Crystal record: In2B2PSbAs2 (Pm)

This crystal was built from In2Al2PAs3 (Pmm2; itself made from In4PAs3 by substitution) by replacing 33.3% of the As by Sb in an ordered pattern, then replacing Al by B.

How was it computed?
We optimised the atoms and lattice with plane-wave r2SCAN in our DFT code, keeping the symmetry. For comparison we relaxed it with PBEsol (our DFT code).

Computing times, on virtual CPUs of a shared AMD EPYC server
Method | k-points | One run
r2SCAN (our DFT code) | 7×3×5 | 56 s on 1 CPU
PBEsol (our DFT code) | 7×3×5 | 39 s on 1 CPU
r2SCAN+SOC (our DFT code) | 7×3×5 | 2 min on 1 CPU
mBEEF (VASP) | 7×3×5 | not given
HSE06 (our DFT code) | 6×3×4 | 1.7 min on 2 CPUs
HSE03+SOC (our DFT code) | 6×3×4 | 5 min on 16 CPUs
One run is the wall time to compute the 8-atom cell from scratch, at fixed geometry with those k-points, plus any analysis of its bands, orbitals and charges, which differs between methods. Semilocal runs correct the energies, forces and stresses of HSE06 (our DFT code) and HSE03+SOC (our DFT code) for a coarse k-mesh, and a single run's time leaves them out.

The cell's proportions changed by 23% as it relaxed. The formation energy's elemental references include orthorhombic P. The hardness isn't simulated, but is estimated as 0.151 times the shear modulus, by Teter's empirical rule. In tests on known covalent crystals, that was typically within 20% of the measured hardness, and at times 50% off. It leaves out the hardening of real samples by alloying, dopants and other defects. A review of the runs doubts the shear modulus from r2SCAN (our DFT code), PBEsol (our DFT code), r2SCAN+SOC (our DFT code) and mBEEF (VASP), as the k-mesh, or the interpolation on it, may be too coarse.

What does the calculation predict?
Method | Formation energy (eV/atom) | Volume per atom (Å³) | Bulk modulus (GPa) | Vickers hardness estimate (GPa)
r2SCAN | 0.163 | 20.81 | n/a | n/a
PBEsol | 0.224 | 20.42 | 75 | 1.9

It has no band gap in r2SCAN. The machine-learned potential PET-OMat-S has no result, as it relaxes the crystal to another structure.

What is known of its stability?
At 0 K, r2SCAN finds no imaginary vibration at the zone centre. In r2SCAN it is unstable against its elements.

Where are the atoms?
data_In2B2PSbAs2
_symmetry_space_group_name_H-M 'Pm'
_symmetry_Int_Tables_number 6
_cell_length_a 6.049
_cell_length_b 3.934
_cell_length_c 6.998
_cell_angle_alpha 90
_cell_angle_beta 90.06
_cell_angle_gamma 90
loop_
_atom_site_label
_atom_site_fract_x
_atom_site_fract_y
_atom_site_fract_z
B1 0.0227 0 0.7388
B2 0.0053 0 0.2586
P1 0.1921 0 0.4945
Sb1 0.8138 0.5 0.7414
As1 0.199 0 0.0035
As2 0.8273 0.5 0.2601
In1 0.4822 0.5 0.0194
In2 0.4576 0.5 0.4837